Computed properties of B4CO4 (I-4)

The starting structure is a calculated one from the Open Quantum Materials Database.

Method
Our DFT code relaxed the cell in HSE06, with our DFT code's soft PAW datasets, plane waves to 420 eV, Gaussian smearing of 0.02 eV. That geometry also served for G0W0@r2SCAN (VASP). A copy was also relaxed with r2SCAN (our DFT code).

Computing times, on virtual CPUs of a shared AMD EPYC server
Method | k-points | One run
HSE06 (our DFT code) | 8×8×8 | 80 s on 2 CPUs
HSE06 (VASP) | 4×4×4 | not given
r2SCAN (our DFT code) | 8×8×8 | 39 s on 1 CPU
r2SCAN+D4 (our DFT code) | 8×8×8 | 18 s on 1 CPU
MVS (VASP) | 8×8×8 | not given
HISS (our DFT code) | 5×5×5 | 44 s on 1 CPU
G0W0@r2SCAN (VASP) | 6×6×6 | not given
One run is the wall time to compute the 9-atom cell from scratch, at fixed geometry with those k-points, plus any analysis of its bands, orbitals and charges, which differs between methods. Semilocal runs correct the energies, forces and stresses of HSE06 (VASP) for a coarse k-mesh, and a single run's time leaves them out.

The G0W0@r2SCAN gap is rough, as its basis and k-mesh aren't fully converged. The formation energy's elemental references include diamond-cubic C.

Structure
The crystal is tetragonal (I-4). Its primitive cell in fractional coordinates:
a, b, c = 4.421, 4.421, 4.421 Å; α, β, γ = 99.97°, 99.97°, 130.83°
B 0.8517 0.9442 0.2989
B 0.4472 0.1483 0.0925
B 0.6453 0.5528 0.7011
B 0.0558 0.3547 0.9075
C 0 0 0
O 0.6516 0.2571 0.8286
O 0.177 0.3484 0.6054
O 0.4285 0.823 0.1714
O 0.7429 0.5715 0.3946

B has 1 C at 1.56 and 3 O at 1.49 to 1.55 Å.

Properties
Property | Method and value
Band gap (eV) | HSE06 gives 7.06, G0W0@r2SCAN gives 7.65, r2SCAN gives 6.12
Formation energy (eV/atom) | HSE06 gives −1.790, r2SCAN gives −1.849
Volume per atom (Å³) | HSE06 gives 6.61, r2SCAN gives 6.66
Harmonic-mean electron mass (m_e) | r2SCAN gives 0.543
Harmonic-mean hole mass (m_e) | r2SCAN gives 1.69

In HSE06 the gap is indirect; the valence edge is mainly O p and C p; the conduction edge is mainly B p and O s.

Stability
At 0 K, PBEsol in our DFT code finds no imaginary vibration at the zone centre.